Trigonal GdAg3Ga6Al from first principles

The starting structure is that of LuAu3Al7 (R-3c), with Lu replaced by Gd, the Al on one of its sites replaced by Ga, and Au replaced by Ag.

Method
VASP relaxed the atoms and the lattice in PBE+U, with PBE PAW potentials (Al, Ga_d, Ag, Gd), a 520 eV cutoff, Gaussian smearing of 0.1 eV, U = 6 eV on Gd f and 4×4×4 k-points along the computed cell's own vectors. The spins are collinear and spin–orbit coupling is left out, so no moment has an orbital part. An atom's moment is the part within a sphere round it, so the atoms' moments needn't add up to the cell's. In a test, a search of spin orders like the one below ended with antiparallel spins for three in four known antiferromagnets, and with parallel ones for seven in eight ferromagnets.

Computing times, on virtual CPUs of a shared Intel Xeon server
Method | k-points | Work | Runs | Total CPU time
PBE+U (VASP) | 4×4×4 | 1 cell of 22 atoms, relaxed | 4 | 6.9 h
A total includes any relaxation, mostly from another method's geometry, and further runs for band edges, spin states, other properties or references, whose cells and meshes can differ.

The PBE+U formation energy is against the pure elements, each relaxed by the same method, and has no fitted corrections. In a test on known compounds, such values lay typically 0.05 eV per atom from measured enthalpies, and over 0.18 in one case of ten. It doesn't show whether the crystal is stable against other compounds.

Structure
The crystal is trigonal (R-3c). Its 22-atom cell in extended XYZ format, in Å:
22
Lattice="4.1507 2.3964 7.0303 -4.1507 2.3964 7.0303 0 -4.7928 7.0303" pbc="T T T"
Al 0 0 15.818
Al 0 0 5.273
Ga -0.918 1.394 7.722
Ga 1.666 0.098 7.722
Ga -0.748 -1.492 7.722
Ga -2.485 2.298 9.854
Ga 3.233 1.003 9.854
Ga -0.748 -3.301 9.854
Ga 0.918 -1.394 13.369
Ga -1.666 -0.098 13.369
Ga 0.748 3.301 11.237
Ga -3.233 -1.003 11.237
Ga 2.485 -2.298 11.237
Ga 0.748 1.492 13.369
Ag 2.85 0.144 12.303
Ag -1.301 -2.54 12.303
Ag -1.549 2.396 12.303
Ag -2.85 -0.144 8.788
Ag 1.301 2.54 8.788
Ag 1.549 -2.396 8.788
Gd 0 0 10.545
Gd 0 0 0

Spin moments in μB, in the same order of atoms:
PBE+U: 0.00 0.00 0.00 0.00 0.00 0.00 0.00 0.00 0.00 0.00 0.00 0.00 0.00 0.00 0.00 0.00 0.00 0.00 0.00 0.00 6.94 −6.94

Results
Property | Method and value
Net spin moment of the 22-atom cell | PBE+U gives 0.00 μB
Formation energy | PBE+U gives −0.183 eV/atom
Volume | PBE+U gives 19.07 Å³ per atom

In PBE+U the state given has antiparallel spins that cancel, and no gap or one of under 0.1 eV. Its spins started with sizes of 7 μB on Gd. The crystal was first relaxed from a start with parallel spins, and one other pattern of signs was then tried at that geometry. That lay 1 meV per atom of Gd below the first state, so it was relaxed in its turn and is the one given. The first had parallel spins, with a net moment of 14.28 μB for this cell. So small a difference leaves the true order open. The relaxation kept the symmetry of the atoms and their starting spins. Any distortions of under 0.02 Å were then averaged out.